Crystal record: Sc2SbS (R-3m)

Sc2SbS was modelled from Sc2SbSe (R-3m) by replacing Se by S.

How was it computed?
Structure relaxed by r2SCAN in our DFT code. Relaxed separately: the hybrid HSE06 (our DFT code).

Computing times, on virtual CPUs of a shared AMD EPYC server
Method | k-points | One run
r2SCAN (our DFT code) | 10×10×10 | 34 s on 1 CPU
SCAN (GPAW) | 10×10×10 | not given
HSE06 (our DFT code) | 8×8×8 | 33 s on 4 CPUs
One run is the wall time to compute the 4-atom cell from scratch, at fixed geometry with those k-points, plus any analysis of its bands, orbitals and charges, which differs between methods.

The formation energy's elemental references include the S8 molecule. The plasma energy is the unscreened one, from the bands' slopes on the Fermi surface, which was sampled on a fine grid of its own, and not on the k-mesh. It is not the plasmon's energy, which is shifted by transitions between bands. Among metals that have been measured, Drude fits to optical data mostly come within 10% of such values for simple and noble metals. They are up to about 40% lower for transition metals and their compounds, and lower still for strongly correlated ones. The mean over directions is a root mean square. The resistivity is only the part that phonons cause in a perfect, ordered crystal, by the Boltzmann equation with harmonic phonons and no thermal expansion. In tests, half of 74 compounds measured 1.1 to 2 times r2SCAN's value, or 1.2 to 2.1 times PBEsol's, in part from their defects. A quarter measured more, carbides often several times as much, and a few about a third less than was computed. The mean over directions is the inverse of the mean conductivity, and is near a polycrystal's value. HSE06 tends to make a metal's bands too wide and its moments too large, so a GGA is often nearer to measurement.

Where are the atoms?
The crystal is trigonal (R-3m). Its primitive cell in JSON:
{"lattice_angstrom": [[-1.9428, 3.365, 0.0], [1.9428, 3.365, 0.0], [-1.9428, -1.1217, -6.5155]], "species": ["Sc", "Sc", "S", "Sb"], "fractional": [[0.2402, 0.5196, 0.2795], [0.7598, 0.4804, 0.7205], [0.5, 0.0, 0.5], [0.0, 0.0, 0.0]]}

What does the calculation predict?
Formation energy (eV/atom): r2SCAN gives −1.584, HSE06 gives −1.525
Volume per atom (Å³): r2SCAN gives 21.30, HSE06 gives 21.07
Resistivity from phonons at 300 K (mean over directions), in μΩ cm: r2SCAN gives 40.3
Drude plasma energy (mean over directions), in eV: r2SCAN gives 3.85

It has no band gap in r2SCAN, and the states at the Fermi level are mainly Sc d. It has none in HSE06 either.

What is known of its stability?
At 0 K, r2SCAN finds no imaginary vibration in a supercell of 256 atoms.